Relaxed structures: ZrSi2O6

In ZrSi2O6 at 1.5 GPa, every Si atom was replaced by C, Ti, Hf or Pb. Each began in the structure of ZrSi2O6, and the atoms and the lattice relaxed at 1.5 GPa within its symmetry.

ZrSi2O6 (C222), at 1.5 GPa, relaxed in PBEsol:
{"group": "C222", "cell": {"a": 5.161, "b": 9.84, "c": 5.982}, "sites": [["O", "4g", 0, 0.2237, 0], ["O", "8l", 0.2097, 0.3831, 0.6884], ["Si", "4k", 0.25, 0.25, 0.8438], ["Zr", "2c", 0, 0.5, 0.5]]}

ZrSi2O6 (C222), at 1.5 GPa, relaxed in r2SCAN+SOC:
{"group": "C222", "cell": {"a": 5.142, "b": 9.843, "c": 5.973}, "sites": [["O", "4g", 0, 0.2252, 0], ["O", "8l", 0.2111, 0.3827, 0.689], ["Si", "4k", 0.25, 0.25, 0.844], ["Zr", "2c", 0, 0.5, 0.5]]}

ZrC2O6 (C222), at 1.5 GPa, relaxed in r2SCAN:
{"group": "C222", "cell": {"a": 4.162, "b": 9.428, "c": 5.583}, "sites": [["C", "4k", 0.25, 0.25, 0.8637], ["O", "4g", 0, 0.1883, 0], ["O", "8l", 0.1523, 0.3607, 0.7284], ["Zr", "2c", 0, 0.5, 0.5]]}

ZrC2O6 (C222), at 1.5 GPa, relaxed in PBEsol:
{"group": "C222", "cell": {"a": 4.176, "b": 9.423, "c": 5.574}, "sites": [["C", "4k", 0.25, 0.25, 0.8634], ["O", "4g", 0, 0.1885, 0], ["O", "8l", 0.154, 0.3613, 0.7276], ["Zr", "2c", 0, 0.5, 0.5]]}

ZrTi2O6 (C222), at 1.5 GPa, relaxed in r2SCAN:
{"group": "C222", "cell": {"a": 5.733, "b": 10.266, "c": 6.426}, "sites": [["O", "4g", 0, 0.2175, 0], ["O", "8l", 0.1946, 0.3894, 0.6754], ["Ti", "4k", 0.25, 0.25, 0.8377], ["Zr", "2c", 0, 0.5, 0.5]]}

ZrTi2O6 (C222), at 1.5 GPa, relaxed in PBEsol:
{"group": "C222", "cell": {"a": 5.727, "b": 10.242, "c": 6.412}, "sites": [["O", "4g", 0, 0.2176, 0], ["O", "8l", 0.1942, 0.3895, 0.6753], ["Ti", "4k", 0.25, 0.25, 0.8377], ["Zr", "2c", 0, 0.5, 0.5]]}

ZrHf2O6 (C222), at 1.5 GPa, relaxed in r2SCAN:
{"group": "C222", "cell": {"a": 6.102, "b": 10.615, "c": 6.746}, "sites": [["Hf", "4k", 0.25, 0.25, 0.8339], ["O", "4g", 0, 0.2128, 0], ["O", "8l", 0.1826, 0.3933, 0.6676], ["Zr", "2c", 0, 0.5, 0.5]]}

ZrHf2O6 (C222), at 1.5 GPa, relaxed in PBEsol:
{"group": "C222", "cell": {"a": 6.094, "b": 10.592, "c": 6.73}, "sites": [["Hf", "4k", 0.25, 0.25, 0.8338], ["O", "4g", 0, 0.2126, 0], ["O", "8l", 0.1825, 0.3934, 0.6674], ["Zr", "2c", 0, 0.5, 0.5]]}

ZrPb2O6 (C222), at 1.5 GPa, relaxed in r2SCAN:
{"group": "C222", "cell": {"a": 6.009, "b": 10.794, "c": 6.906}, "sites": [["O", "4g", 0, 0.1734, 0], ["O", "8l", 0.1825, 0.3958, 0.6643], ["Pb", "4k", 0.25, 0.25, 0.8382], ["Zr", "2c", 0, 0.5, 0.5]]}

ZrPb2O6 (C222), at 1.5 GPa, relaxed in PBEsol:
{"group": "C222", "cell": {"a": 6.02, "b": 10.802, "c": 6.862}, "sites": [["O", "4g", 0, 0.171, 0], ["O", "8l", 0.1822, 0.3963, 0.6643], ["Pb", "4k", 0.25, 0.25, 0.8389], ["Zr", "2c", 0, 0.5, 0.5]]}

ZrPb2O6 (C222), at 1.5 GPa, relaxed in r2SCAN+SOC:
{"group": "C222", "cell": {"a": 5.981, "b": 10.797, "c": 6.901}, "sites": [["O", "4g", 0, 0.1729, 0], ["O", "8l", 0.1832, 0.3957, 0.6643], ["Pb", "4k", 0.25, 0.25, 0.8379], ["Zr", "2c", 0, 0.5, 0.5]]}
